Relaxed structures: BiP

The crystal structure of BiP was changed from R3m to wurtzite, zinc blende or WC type. The composition was held, and the atoms and the lattice relaxed within each structure's symmetry.

BiP (P63mc), relaxed in PBEsol (Quantum ESPRESSO):
{"group": "P6_3mc", "cell": {"a": 4.847, "c": 5.984}, "sites": [["Bi", "2b", "1/3", "2/3", 0.9614], ["P", "2b", "1/3", "2/3", 0.4146]]}

BiP (F-43m), unstable to distortion according to a learned potential, relaxed in PBEsol (Quantum ESPRESSO):
{"group": "F-43m", "cell": {"a": 6.411}, "sites": [["Bi", "4a", 0, 0, 0], ["P", "4d", 0.25, 0.25, 0.75]]}

BiP (P-6m2), unstable to distortion according to a learned potential, relaxed in PBEsol (Quantum ESPRESSO):
{"group": "P-6m2", "cell": {"a": 3.87, "c": 3.73}, "sites": [["Bi", "1a", 0, 0, 0], ["P", "1d", "1/3", "2/3", 0.5]]}
